Relaxed structures: MgBi2O6

The amount of As in MgBi2O6 was varied, by putting it in place of one Bi atom in cells of 72, 36 and 18 atoms. In each cell the atoms and the lattice relaxed.

MgBi2O6 (P42/mnm), relaxed in LDA (Quantum ESPRESSO):
{"group": "P4_2/mnm", "cell": {"a": 4.801, "c": 9.759}, "sites": [["Bi", "4e", 0, 0, 0.3334], ["Mg", "2a", 0, 0, 0], ["O", "4f", 0.1985, 0.8015, 0.5], ["O", "8j", 0.191, 0.809, 0.1642]]}

MgBi2O6 (P42/mnm), relaxed in r2SCAN+rVV10 (VASP):
{"group": "P4_2/mnm", "cell": {"a": 4.84, "c": 9.796}, "sites": [["Bi", "4e", 0, 0, 0.3333], ["Mg", "2a", 0, 0, 0], ["O", "4f", 0.1985, 0.8015, 0.5], ["O", "8j", 0.1916, 0.8084, 0.1643]]}

As substituting for Bi in MgBi2O6 (P42/mnm), 6.25% As, relaxed in r2SCAN (our DFT code):
{"group": "Fmm2", "cell": {"a": 13.617, "b": 13.645, "c": 19.381}, "sites": [["As", "4a", 0, 0, 0.1661], ["Bi", "4a", 0, 0, 0.3275], ["Bi", "4a", 0, 0, 0.6653], ["Bi", "4a", 0, 0, 0.8337], ["Bi", "8b", 0.25, 0.25, 0.1667], ["Bi", "8b", 0.25, 0.25, 0.3334], ["Bi", "8c", 0, 0.2463, 0.0853], ["Bi", "8c", 0, 0.2492, 0.4166], ["Bi", "8d", 0.2425, 0, 0.0853], ["Bi", "8d", 0.2493, 0, 0.4171], ["Mg", "4a", 0, 0, 0.004], ["Mg", "4a", 0, 0, 0.4989], ["Mg", "8b", 0.25, 0.25, 0.0005], ["Mg", "8c", 0, 0.2475, 0.249], ["Mg", "8d", 0.2457, 0, 0.2492], ["O", "8c", 0, 0.0892, 0.0933], ["O", "8c", 0, 0.092, 0.2378], ["O", "8c", 0, 0.0956, 0.4145], ["O", "8c", 0, 0.0968, 0.9179], ["O", "8c", 0, 0.0976, 0.5821], ["O", "8c", 0, 0.0983, 0.7497], ["O", "8d", 0.1388, 0, 0.1678], ["O", "8d", 0.1488, 0, 0.9997], ["O", "8d", 0.1526, 0, 0.3317], ["O", "8d", 0.154, 0, 0.5016], ["O", "8d", 0.155, 0, 0.8328], ["O", "8d", 0.1579, 0, 0.6672], ["O", "16e", 0.0959, 0.2478, 0.3318], ["O", "16e", 0.0969, 0.2449, 0.668], ["O", "16e", 0.0981, 0.2471, 0.0011], ["O", "16e", 0.2457, 0.1537, 0.0831], ["O", "16e", 0.2484, 0.1512, 0.25], ["O", "16e", 0.2495, 0.1539, 0.4176]]}

As substituting for Bi in MgBi2O6 (P42/mnm), 6.25% As, relaxed in PBEsol (our DFT code):
{"group": "Fmm2", "cell": {"a": 13.64, "b": 13.667, "c": 19.467}, "sites": [["As", "4a", 0, 0, 0.1662], ["Bi", "4a", 0, 0, 0.3276], ["Bi", "4a", 0, 0, 0.6654], ["Bi", "4a", 0, 0, 0.8336], ["Bi", "8b", 0.25, 0.25, 0.1668], ["Bi", "8b", 0.25, 0.25, 0.3333], ["Bi", "8c", 0, 0.2465, 0.0852], ["Bi", "8c", 0, 0.2493, 0.4166], ["Bi", "8d", 0.2426, 0, 0.0851], ["Bi", "8d", 0.2493, 0, 0.4171], ["Mg", "4a", 0, 0, 0.004], ["Mg", "4a", 0, 0, 0.4989], ["Mg", "8b", 0.25, 0.25, 0.0005], ["Mg", "8c", 0, 0.2474, 0.2491], ["Mg", "8d", 0.2457, 0, 0.2491], ["O", "8c", 0, 0.0889, 0.093], ["O", "8c", 0, 0.0923, 0.2378], ["O", "8c", 0, 0.0952, 0.4148], ["O", "8c", 0, 0.0964, 0.9182], ["O", "8c", 0, 0.0973, 0.5818], ["O", "8c", 0, 0.0986, 0.7497], ["O", "8d", 0.1391, 0, 0.1681], ["O", "8d", 0.1485, 0, 0.9996], ["O", "8d", 0.153, 0, 0.3315], ["O", "8d", 0.1538, 0, 0.5017], ["O", "8d", 0.1554, 0, 0.8324], ["O", "8d", 0.1581, 0, 0.6674], ["O", "16e", 0.0956, 0.2477, 0.3316], ["O", "16e", 0.0965, 0.2444, 0.6683], ["O", "16e", 0.0984, 0.247, 0.0011], ["O", "16e", 0.2453, 0.1541, 0.0828], ["O", "16e", 0.2483, 0.1509, 0.25], ["O", "16e", 0.2495, 0.1543, 0.4178]]}

As substituting for Bi in MgBi2O6 (P42/mnm), 6.25% As, relaxed in HSE06 (our DFT code):
{"group": "Fmm2", "cell": {"a": 13.584, "b": 13.611, "c": 19.229}, "sites": [["As", "4a", 0, 0, 0.1658], ["Bi", "4a", 0, 0, 0.3277], ["Bi", "4a", 0, 0, 0.6652], ["Bi", "4a", 0, 0, 0.8338], ["Bi", "8b", 0.25, 0.25, 0.1666], ["Bi", "8b", 0.25, 0.25, 0.3335], ["Bi", "8c", 0, 0.2464, 0.0853], ["Bi", "8c", 0, 0.2493, 0.4164], ["Bi", "8d", 0.2427, 0, 0.0853], ["Bi", "8d", 0.2493, 0, 0.4169], ["Mg", "4a", 0, 0, 0.004], ["Mg", "4a", 0, 0, 0.4989], ["Mg", "8b", 0.25, 0.25, 0.0005], ["Mg", "8c", 0, 0.2477, 0.249], ["Mg", "8d", 0.2458, 0, 0.2493], ["O", "8c", 0, 0.0898, 0.0936], ["O", "8c", 0, 0.0911, 0.2382], ["O", "8c", 0, 0.0962, 0.4137], ["O", "8c", 0, 0.0972, 0.7497], ["O", "8c", 0, 0.0973, 0.9172], ["O", "8c", 0, 0.098, 0.583], ["O", "8d", 0.1387, 0, 0.167], ["O", "8d", 0.1498, 0, 0.9998], ["O", "8d", 0.1521, 0, 0.3324], ["O", "8d", 0.1544, 0, 0.8335], ["O", "8d", 0.155, 0, 0.5015], ["O", "8d", 0.1575, 0, 0.6665], ["O", "16e", 0.0964, 0.2481, 0.3326], ["O", "16e", 0.0971, 0.2472, 0.0011], ["O", "16e", 0.0973, 0.2461, 0.6673], ["O", "16e", 0.2467, 0.1532, 0.0838], ["O", "16e", 0.2485, 0.1522, 0.25], ["O", "16e", 0.2495, 0.1534, 0.4169]]}

As substituting for Bi in MgBi2O6 (P42/mnm), 6.25% As, relaxed in HISS+SOC (our DFT code):
{"group": "Fmm2", "cell": {"a": 13.47, "b": 13.495, "c": 19.066}, "sites": [["As", "4a", 0, 0, 0.1658], ["Bi", "4a", 0, 0, 0.3276], ["Bi", "4a", 0, 0, 0.6651], ["Bi", "4a", 0, 0, 0.8337], ["Bi", "8b", 0.25, 0.25, 0.1666], ["Bi", "8b", 0.25, 0.25, 0.3336], ["Bi", "8c", 0, 0.2462, 0.0853], ["Bi", "8c", 0, 0.2494, 0.4165], ["Bi", "8d", 0.2427, 0, 0.0853], ["Bi", "8d", 0.2492, 0, 0.4169], ["Mg", "4a", 0, 0, 0.0038], ["Mg", "4a", 0, 0, 0.4989], ["Mg", "8b", 0.25, 0.25, 0.0005], ["Mg", "8c", 0, 0.2478, 0.2491], ["Mg", "8d", 0.2459, 0, 0.2493], ["O", "8c", 0, 0.0905, 0.0939], ["O", "8c", 0, 0.0908, 0.2384], ["O", "8c", 0, 0.0967, 0.7496], ["O", "8c", 0, 0.0968, 0.4131], ["O", "8c", 0, 0.0978, 0.9165], ["O", "8c", 0, 0.0986, 0.5836], ["O", "8d", 0.1384, 0, 0.1664], ["O", "8d", 0.1504, 0, 0.9999], ["O", "8d", 0.1515, 0, 0.333], ["O", "8d", 0.1538, 0, 0.8342], ["O", "8d", 0.1555, 0, 0.5014], ["O", "8d", 0.1569, 0, 0.6658], ["O", "16e", 0.0965, 0.2473, 0.0012], ["O", "16e", 0.097, 0.2484, 0.3332], ["O", "16e", 0.0978, 0.2463, 0.6667], ["O", "16e", 0.2463, 0.1526, 0.0844], ["O", "16e", 0.2486, 0.1527, 0.25], ["O", "16e", 0.2495, 0.1529, 0.4163]]}

As substituting for Bi in MgBi2O6 (P42/mnm), 12.5% As, relaxed in r2SCAN (our DFT code):
36
Lattice="-4.8075 4.8075 0 -4.7912 -4.7912 0 0.0081 -4.7994 9.6145" pbc="T T T"
O -3.343 -3.343 0.022
O -6.255 -1.447 0.044
O -1.448 -1.448 0.022
O -3.344 1.464 0.044
Mg -4.791 -4.791 0.109
O -3.874 -0.917 1.587
O -5.725 0.933 1.587
Bi -7.195 -2.387 1.673
Bi -2.396 -2.396 1.667
O -5.658 -3.925 1.799
O -8.732 -0.85 1.799
As -4.791 -4.791 3.173
O -3.419 -3.419 3.227
O -6.26 -1.453 3.249
O -1.373 -1.373 3.227
Bi -4.799 0.008 3.204
O -3.338 1.469 3.249
O -3.906 -5.676 4.562
O -5.676 -3.906 4.562
Mg -7.195 -2.387 4.78
Mg -2.396 -2.396 4.774
O -3.846 -0.945 4.811
O -5.753 0.962 4.811
Bi -4.791 -4.791 6.285
O -6.266 -6.266 6.372
O -8.112 -3.305 6.368
O -3.316 -3.316 6.372
O -6.278 -1.47 6.368
Bi -4.799 0.008 6.426
O -3.871 -5.712 7.958
O -5.712 -3.871 7.958
Bi -7.195 -2.387 8.021
Bi -2.396 -2.396 8.016
O -0.918 -3.873 8.063
O -3.873 -0.918 8.063
Mg -4.791 -4.791 9.581

As substituting for Bi in MgBi2O6 (P42/mnm), 12.5% As, relaxed in PBEsol (our DFT code):
36
Lattice="-4.8167 4.8167 0 -4.8004 -4.8004 0 0.0082 -4.8085 9.6609" pbc="T T T"
O -3.351 -3.351 0.022
O -6.264 -1.448 0.044
O -1.449 -1.449 0.022
O -3.353 1.464 0.044
Mg -4.8 -4.8 0.108
O -3.885 -0.915 1.59
O -5.732 0.932 1.59
Bi -7.209 -2.392 1.678
Bi -2.4 -2.4 1.671
O -5.666 -3.935 1.802
O -8.752 -0.849 1.802
As -4.8 -4.8 3.192
O -3.423 -3.423 3.248
O -1.377 -1.377 3.248
Bi -4.809 0.008 3.221
O -6.275 -1.459 3.27
O -3.342 1.475 3.27
O -3.911 -5.69 4.584
O -5.69 -3.911 4.584
Mg -7.209 -2.392 4.804
Mg -2.4 -2.4 4.795
O -3.851 -0.95 4.834
O -5.766 0.966 4.834
Bi -4.8 -4.8 6.317
O -6.282 -6.282 6.396
O -8.124 -3.307 6.395
O -3.319 -3.319 6.396
O -6.293 -1.477 6.395
Bi -4.809 0.008 6.456
O -3.882 -5.719 8.002
O -5.719 -3.882 8.002
O -0.916 -3.885 8.107
Bi -7.209 -2.392 8.061
Bi -2.4 -2.4 8.055
O -3.885 -0.916 8.107
Mg -4.8 -4.8 9.627

As substituting for Bi in MgBi2O6 (P42/mnm), 12.5% As, relaxed in HSE06 (our DFT code):
36
Lattice="-4.7956 4.7956 0 -4.7792 -4.7792 0 0.0082 -4.7874 9.5416" pbc="T T T"
O -3.325 -3.325 0.02
O -6.249 -1.453 0.045
O -1.454 -1.454 0.02
O -3.326 1.47 0.045
Mg -4.779 -4.779 0.109
O -3.859 -0.92 1.588
O -5.716 0.936 1.588
Bi -7.177 -2.381 1.66
Bi -2.39 -2.39 1.655
O -5.649 -3.91 1.792
O -8.705 -0.853 1.792
As -4.779 -4.779 3.147
O -3.409 -3.409 3.187
O -6.242 -1.446 3.211
O -1.37 -1.37 3.187
Bi -4.787 0.008 3.179
O -3.333 1.462 3.211
O -3.905 -5.653 4.535
O -5.653 -3.905 4.535
Mg -7.177 -2.381 4.744
Mg -2.39 -2.39 4.742
O -3.846 -0.933 4.776
O -5.729 0.95 4.776
Bi -4.779 -4.779 6.24
O -6.245 -6.245 6.338
O -8.097 -3.301 6.334
O -3.313 -3.313 6.338
O -6.257 -1.462 6.334
Bi -4.787 0.008 6.38
O -3.856 -5.702 7.883
O -5.702 -3.856 7.883
O -0.921 -3.858 7.989
Bi -7.177 -2.381 7.958
Bi -2.39 -2.39 7.952
O -3.858 -0.921 7.989
Mg -4.779 -4.779 9.507

As substituting for Bi in MgBi2O6 (P42/mnm), 12.5% As, relaxed in HISS+SOC (our DFT code):
36
Lattice="-4.7536 4.7536 0 -4.7384 -4.7384 0 0.0076 -4.746 9.4636" pbc="T T T"
O -3.291 -3.291 0.019
O -6.2 -1.447 0.045
O -1.447 -1.447 0.019
O -3.292 1.462 0.045
Mg -4.738 -4.738 0.106
Bi -7.115 -2.362 1.646
Bi -2.369 -2.369 1.643
O -3.82 -0.918 1.587
O -5.672 0.933 1.587
O -5.606 -3.871 1.784
O -8.624 -0.853 1.784
As -4.738 -4.738 3.121
O -3.385 -3.385 3.148
O -1.354 -1.354 3.148
O -6.184 -1.43 3.172
Bi -4.746 0.008 3.154
O -3.308 1.445 3.172
O -3.875 -5.602 4.501
O -5.602 -3.875 4.501
Mg -7.115 -2.362 4.706
Mg -2.369 -2.369 4.705
O -3.817 -0.921 4.738
O -5.675 0.936 4.738
Bi -4.738 -4.738 6.189
O -6.187 -6.187 6.299
O -8.033 -3.279 6.294
O -3.29 -3.29 6.299
O -6.198 -1.444 6.294
Bi -4.746 0.008 6.329
O -3.818 -5.659 7.806
O -5.659 -3.818 7.806
O -0.919 -3.82 7.912
Bi -7.115 -2.362 7.894
Bi -2.369 -2.369 7.888
O -3.82 -0.919 7.912
Mg -4.738 -4.738 9.429

As substituting for Bi in MgBi2O6 (P42/mnm), 25% As, relaxed in r2SCAN (our DFT code):
18
Lattice="4.7373 -0.0138 0 -0.0138 4.7373 0 0 0 9.5095" pbc="T T T"
Mg 0 0 0.077
O 1.429 1.429 0.066
O 3.295 3.295 0.066
Bi 2.362 2.362 1.711
O 3.879 0.845 1.777
O 0.845 3.879 1.777
As 0 0 3.146
O 1.335 1.335 3.22
O 3.388 3.388 3.22
O 3.85 0.874 4.518
O 0.874 3.85 4.518
Mg 2.362 2.362 4.689
Bi 0 0 6.225
O 1.462 1.462 6.271
O 3.262 3.262 6.271
O 3.83 0.893 7.912
Bi 2.362 2.362 7.944
O 0.893 3.83 7.912

As substituting for Bi in MgBi2O6 (P42/mnm), 25% As, relaxed in PBEsol (our DFT code):
18
Lattice="4.7482 -0.0137 0 -0.0137 4.7482 0 0 0 9.5593" pbc="T T T"
Mg 0 0 0.076
O 1.43 1.43 0.066
O 3.304 3.304 0.066
Bi 2.367 2.367 1.716
O 3.891 0.843 1.782
O 0.843 3.891 1.782
As 0 0 3.166
O 1.34 1.34 3.244
O 3.395 3.395 3.244
O 3.856 0.879 4.541
O 0.879 3.856 4.541
Mg 2.367 2.367 4.713
Bi 0 0 6.26
O 1.469 1.469 6.298
O 3.266 3.266 6.298
O 3.843 0.892 7.958
Bi 2.367 2.367 7.986
O 0.892 3.843 7.958

As substituting for Bi in MgBi2O6 (P42/mnm), 25% As, relaxed in LDA (Quantum ESPRESSO):
18
Lattice="4.6966 -0.0128 0 -0.0128 4.6966 0 0 0 9.5053" pbc="T T T"
Mg 0 0 0.078
O 1.409 1.409 0.069
O 3.275 3.275 0.069
Bi 2.342 2.342 1.708
O 3.852 0.832 1.771
O 0.832 3.852 1.771
As 0 0 3.15
O 1.323 1.323 3.232
O 3.361 3.361 3.232
O 3.809 0.875 4.508
O 0.875 3.809 4.508
Mg 2.342 2.342 4.681
Bi 0 0 6.219
O 1.458 1.458 6.253
O 3.226 3.226 6.253
O 3.807 0.877 7.922
Bi 2.342 2.342 7.945
O 0.877 3.807 7.922

As substituting for Bi in MgBi2O6 (P42/mnm), 25% As, relaxed in r2SCAN+rVV10 (VASP):
18
Lattice="4.7314 -0.0121 0 -0.0121 4.7314 0 0 0 9.5444" pbc="T T T"
Mg 0 0 0.08
O 1.419 1.419 0.07
O 3.301 3.301 0.07
Bi 2.36 2.36 1.717
O 3.879 0.841 1.781
O 0.841 3.879 1.781
As 0 0 3.162
O 1.33 1.33 3.244
O 3.39 3.39 3.244
O 3.838 0.881 4.524
O 0.881 3.838 4.524
Mg 2.36 2.36 4.701
Bi 0 0 6.243
O 1.467 1.467 6.279
O 3.252 3.252 6.279
O 3.833 0.886 7.953
Bi 2.36 2.36 7.977
O 0.886 3.833 7.953

As substituting for Bi in MgBi2O6 (P42/mnm), 25% As, relaxed in HSE06 (our DFT code):
18
Lattice="4.7248 -0.014 0 -0.014 4.7248 0 0 0 9.4385" pbc="T T T"
Mg 0 0 0.075
O 1.434 1.434 0.064
O 3.277 3.277 0.064
Bi 2.355 2.355 1.699
O 3.863 0.848 1.769
O 0.848 3.863 1.769
As 0 0 3.122
O 1.334 1.334 3.182
O 3.377 3.377 3.182
O 3.848 0.863 4.492
O 0.863 3.848 4.492
Mg 2.355 2.355 4.659
Bi 0 0 6.182
O 1.452 1.452 6.239
O 3.258 3.258 6.239
O 3.814 0.897 7.839
O 0.897 3.814 7.839
Bi 2.355 2.355 7.882

As substituting for Bi in MgBi2O6 (P42/mnm), 25% As, relaxed in HISS+SOC (our DFT code):
18
Lattice="4.6844 -0.0126 0 -0.0126 4.6844 0 0 0 9.3619" pbc="T T T"
Mg 0 0 0.072
O 1.427 1.427 0.065
O 3.244 3.244 0.065
Bi 2.336 2.336 1.686
O 3.824 0.848 1.762
O 0.848 3.824 1.762
As 0 0 3.096
O 1.32 1.32 3.142
O 3.352 3.352 3.142
O 3.818 0.854 4.46
O 0.854 3.818 4.46
Mg 2.336 2.336 4.623
Bi 0 0 6.132
O 1.435 1.435 6.2
O 3.237 3.237 6.2
O 3.777 0.895 7.764
Bi 2.336 2.336 7.82
O 0.895 3.777 7.764
